Tetragonal IrSi2 from first principles

IrSi2 was modelled from CoSn2 (I4/mcm) by replacing Sn by Si, then replacing Co by Ir.

Method
Structure relaxed by r2SCAN in our DFT code. Relaxed separately: the hybrid HSE06 (our DFT code), PBEsol (our DFT code) and the machine-learned potential PET-OMat-S.

Computing times, on virtual CPUs of a shared AMD EPYC server
Method | k-points | One run
r2SCAN (our DFT code) | 10×10×10 | 29 s on 1 CPU
r2SCAN (VASP) | 10×10×10 | not given
PBEsol (our DFT code) | 10×10×10 | 28 s on 1 CPU
r2SCAN+rVV10 (our DFT code) | 10×10×10 | 36 s on 1 CPU
OFR2 (VASP) | 10×10×10 | not given
HSE06 (our DFT code) | 8×8×8 | 45 s on 4 CPUs
RPA@PBEsol (VASP) | n/a | not given
PET-OMat-S | n/a | under 1 s on 1 CPU
One run is the wall time to compute the 6-atom cell from scratch, at fixed geometry with those k-points, plus any analysis of its bands, orbitals and charges, which differs between methods. The RPA's time for a cell covers about twenty starts of its program, on the primitive cell and several k-meshes, which count as one run.

A machine-learned potential finds that this structure, once disturbed, distorts and gains at least 57 meV per atom. HSE06 tends to make a metal's bands too wide and its moments too large, so a GGA is often nearer to measurement. The density of states is a broadened average over interpolated bands, and can be 20% or more from the value at the Fermi level itself.

Structure
The crystal is tetragonal, I4/mcm (No. 140), with a = 5.635 Å, c = 5.401 Å. Its sites are Ir 4a (0, 0, 1/4); Si 8h (0.352, 0.148, 0).

Properties
Property | r2SCAN | HSE06 | PBEsol | PET-OMat-S
Formation energy (eV/atom) | −0.331 | −0.459 | −0.449 | −0.371
Volume per atom (Å³) | 14.29 | 14.11 | 14.17 | 14.51
Bulk modulus (GPa) | n/a | 227 | 216 | 198
Density of states at E_F (states/eV per atom) | 0.27 | 0.24 | 0.29 | n/a
Shear modulus (GPa) | n/a | 94 | 83 | 73
Debye temperature from elasticity (K) | n/a | 429 | 404 | 379
Highest phonon at Γ (cm⁻¹) | 469 | 489 | 467 | 445

It has no band gap in r2SCAN, and the states at the Fermi level are mainly Si p and Ir d. It has none in HSE06 either.

Stability
At 0 K, r2SCAN finds no imaginary vibration at the zone centre, though PET-OMat-S finds it unstable, with imaginary vibration in a supercell of 48 atoms (down to 62i cm⁻¹). The RPA's numerical error is about 5 meV per atom in a crystal with a clear gap and 15 in one without (40 in a magnetic metal), or at times three times that, so it doesn't resolve smaller differences. In RPA@PBEsol (VASP), at the r2SCAN geometry and so with some strain energy, this crystal's formation energy from the elements is −0.336 eV/atom.